Relaxed structures: TiSnS4

In a sheet of TiSnS4, every Ti atom was replaced by Mo or Hf. Each began in the structure of TiSnS4, and the atoms and the in-plane lattice relaxed within its symmetry.

A sheet of HfSnS4, relaxed in PBE:
6
Lattice="3.6652 0 0 0 6.4464 0 0 0 15.9817" pbc="T T F"
S 0 2.159 6.528
S 1.833 5.426 6.531
Hf 0 0 7.991
Sn 1.833 3.223 7.991
S 1.833 1.02 9.451
S 0 4.287 9.454
